Computed properties of Ca4LaLuGe2N2 (P4/mmm)

Ca4LaLuGe2N2 was built from Ca2LaGeN (P4/mmm) by making a 1 + 1 superlattice of La and Lu (001) planes.

We optimised the atoms and lattice with plane-wave r2SCAN in our DFT code, keeping the symmetry. For comparison we relaxed it with PBEsol (our DFT code), the machine-learned potential SevenNet-0 and BLYP (VASP).

Computing times, on virtual CPUs of a shared AMD EPYC server
Method | k-points | One run
r2SCAN (our DFT code) | 7×7×3 | 47 s on 1 CPU
r2SCAN (VASP) | 7×7×3 | not given
PBEsol (our DFT code) | 7×7×3 | 26 s on 1 CPU
BLYP (VASP) | 7×7×3 | not given
MVS (VASP) | 7×7×3 | not given
LAK (VASP) | 7×7×3 | not given
HSE06 (VASP) | 8×8×4 | not given
SevenNet-0 | n/a | under 1 s on 1 CPU
One run is the wall time to compute the 10-atom cell from scratch, at fixed geometry with those k-points, plus any analysis of its bands, orbitals and charges, which differs between methods. HSE06 (VASP) takes its exact exchange from every second k-point along each axis.

A machine-learned potential finds that this structure, once disturbed, distorts and gains at least 12 meV per atom. The density of states is a broadened average over interpolated bands, and can be 20% or more from the value at the Fermi level itself.

data_Ca4LaLuGe2N2
_symmetry_space_group_name_H-M 'P4/mmm'
_symmetry_Int_Tables_number 123
_cell_length_a 4.758
_cell_length_b 4.758
_cell_length_c 9.661
_cell_angle_alpha 90
_cell_angle_beta 90
_cell_angle_gamma 90
loop_
_atom_site_label
_atom_site_fract_x
_atom_site_fract_y
_atom_site_fract_z
N1 0 0 0.2358
Ca1 0 0.5 0.2409
Ge1 0.5 0.5 0
Ge2 0.5 0.5 0.5
Lu1 0 0 0
La1 0 0 0.5

At 0 K, PBEsol finds no imaginary vibration at the zone centre, though SevenNet-0 finds a vibration that is very soft or unstable.

Property | r2SCAN | PBEsol | SevenNet-0 | BLYP
Formation energy (eV/atom) | −1.080 | −0.986 | −0.922 | −0.981
Volume per atom (Å³) | 21.87 | 21.33 | 22.14 | 22.93
Bulk modulus (GPa) | n/a | 73 | 67 | n/a
Density of states within 0.4 eV of E_F (states/eV per atom) | 0.06 | 0.08 | n/a | 0.08
Shear modulus (GPa) | n/a | 59 | 37 | n/a
Debye temperature from elasticity (K) | n/a | 404 | 325 | n/a

It has no band gap in r2SCAN. It has none in HSE06 either.